Relaxed structures: ScTaO4

Films of ScTaO4 with (001) faces were cut to different thicknesses. Each has the bulk's composition, and bare surfaces. Indices refer to the conventional cell of the ordered crystal (P21). The in-plane lattice was held at the bulk's, and all atoms relaxed.

ScTaO4 (P21), relaxed in r2SCAN (VASP):
{"group": "P2_1", "cell": {"a": 5.021, "b": 5.07, "c": 5.232, "beta": 99.49}, "sites": [["O", "2a", 0.0521, 0.1822, 0.583], ["O", "2a", 0.0916, 0.3506, 0.1047], ["O", "2a", 0.4387, 0.7343, 0.7134], ["O", "2a", 0.4549, 0.7512, 0.2479], ["Sc", "2a", 0.275, 0.0348, 0.9596], ["Ta", "2a", 0.2795, 0.4468, 0.4552]]}

The (001) surface of ScTaO4 (P21), 5.1 Å film, relaxed in r2SCAN (VASP):
12
Lattice="5.022 0 0 0 5.0686 0 0 0 17.7138" pbc="T T F"
O 4.635 3.132 6.723
Sc 1.422 2.472 6.856
O 2.888 1.302 7.65
O 2.386 3.909 7.732
O 0.593 1.6 8.476
Ta 3.962 2.792 8.54
Ta 1.941 0.257 9.174
O 0.289 4.134 9.238
O 3.517 1.374 9.982
O 3.015 3.836 10.064
Sc 4.482 5.007 10.858
O 1.268 0.598 10.991

The (001) surface of ScTaO4 (P21), 5.1 Å film, relaxed in PBEsol (VASP):
12
Lattice="4.9988 0 0 0 5.0592 0 0 0 17.7138" pbc="T T F"
O 4.608 3.099 6.718
Sc 1.416 2.468 6.869
O 2.874 1.29 7.65
O 2.372 3.904 7.73
O 0.606 1.633 8.51
Ta 3.942 2.784 8.541
Ta 1.935 0.254 9.173
O 0.271 4.163 9.204
O 3.504 1.374 9.984
O 3.002 3.819 10.064
Sc 4.46 4.997 10.845
O 1.268 0.569 10.996

The (001) surface of ScTaO4 (P21), 10.3 Å film, relaxed in r2SCAN (VASP):
24
Lattice="5.022 0 0 0 5.0686 0 0 0 22.8415" pbc="T T F"
O 4.645 3.138 6.714
Sc 1.431 2.448 6.821
O 2.878 1.265 7.607
O 2.393 3.859 7.755
O 0.559 1.549 8.395
Ta 4.001 2.813 8.546
Ta 1.921 0.262 9.101
O 0.241 4.13 9.249
O 3.452 1.391 9.97
O 2.933 3.837 10.134
O 1.224 0.805 10.864
Sc 4.482 4.913 11.201
Sc 2.303 2.379 11.641
O 0.539 3.34 11.978
O 3.852 1.303 12.707
O 3.333 3.925 12.872
O 1.522 1.596 13.593
Ta 4.864 2.796 13.741
Ta 2.784 0.279 14.295
O 1.204 4.083 14.447
O 4.392 1.325 15.086
O 3.907 3.8 15.234
Sc 0.332 4.983 16.02
O 2.14 0.604 16.128

The (001) surface of ScTaO4 (P21), 10.3 Å film, relaxed in PBEsol (VASP):
24
Lattice="4.9988 0 0 0 5.0592 0 0 0 22.8415" pbc="T T F"
O 4.61 3.116 6.732
Sc 1.416 2.446 6.853
O 2.86 1.262 7.628
O 2.368 3.86 7.764
O 0.56 1.574 8.443
Ta 3.969 2.809 8.565
Ta 1.907 0.261 9.119
O 0.225 4.15 9.248
O 3.436 1.386 9.989
O 2.912 3.819 10.139
O 1.225 0.781 10.896
Sc 4.457 4.892 11.203
Sc 2.297 2.363 11.639
O 0.53 3.311 11.946
O 3.842 1.289 12.702
O 3.318 3.915 12.853
O 1.53 1.621 13.593
Ta 4.847 2.791 13.722
Ta 2.785 0.279 14.276
O 1.195 4.104 14.398
O 4.386 1.331 15.077
O 3.894 3.792 15.213
Sc 0.339 4.975 15.988
O 2.143 0.586 16.109

The (001) surface of ScTaO4 (P21), 15.4 Å film, relaxed in r2SCAN (VASP):
36
Lattice="5.022 0 0 0 5.0686 0 0 0 27.9691" pbc="T T F"
O 4.654 3.126 6.691
Sc 1.441 2.437 6.799
O 2.887 1.254 7.582
O 2.402 3.847 7.737
O 0.569 1.541 8.374
Ta 4.011 2.806 8.525
Ta 1.931 0.253 9.077
O 0.248 4.123 9.223
O 3.458 1.386 9.944
O 2.942 3.834 10.118
O 1.234 0.794 10.842
Sc 4.491 4.909 11.184
Sc 2.306 2.374 11.613
O 0.529 3.326 11.952
O 3.841 1.276 12.685
O 3.339 3.896 12.88
O 1.505 1.614 13.541
Ta 4.902 2.822 13.751
Ta 2.765 0.288 14.218
O 1.14 4.148 14.428
O 4.327 1.361 15.089
O 3.826 3.811 15.284
O 2.116 0.791 16.017
Sc 0.339 4.908 16.356
Sc 3.176 2.375 16.786
O 1.411 3.328 17.128
O 4.725 1.3 17.851
O 4.209 3.921 18.025
O 2.396 1.589 18.746
Ta 0.714 2.787 18.893
Ta 3.655 0.271 19.444
O 2.076 4.075 19.595
O 0.242 1.313 20.232
O 4.78 3.788 20.387
Sc 1.204 4.972 21.171
O 3.013 0.592 21.278

The (001) surface of ScTaO4 (P21), 15.4 Å film, relaxed in PBEsol (VASP):
36
Lattice="4.9988 0 0 0 5.0592 0 0 0 27.9691" pbc="T T F"
O 4.611 3.106 6.729
Sc 1.417 2.437 6.851
O 2.86 1.253 7.623
O 2.369 3.852 7.764
O 0.563 1.57 8.444
Ta 3.97 2.802 8.564
Ta 1.908 0.253 9.115
O 0.224 4.146 9.243
O 3.434 1.381 9.983
O 2.913 3.815 10.141
O 1.227 0.769 10.895
Sc 4.457 4.887 11.205
Sc 2.292 2.357 11.63
O 0.514 3.298 11.941
O 3.827 1.268 12.697
O 3.315 3.888 12.875
O 1.507 1.635 13.564
Ta 4.874 2.816 13.75
Ta 2.758 0.286 14.219
O 1.125 4.165 14.405
O 4.316 1.359 15.095
O 3.804 3.798 15.272
O 2.118 0.769 16.028
Sc 0.34 4.887 16.339
Sc 3.174 2.358 16.764
O 1.405 3.298 17.074
O 4.719 1.286 17.828
O 4.198 3.91 17.986
O 2.409 1.616 18.726
Ta 0.725 2.783 18.854
Ta 3.661 0.272 19.405
O 2.07 4.1 19.525
O 0.264 1.322 20.205
O 4.771 3.782 20.346
Sc 1.216 4.967 21.118
O 3.021 0.576 21.24
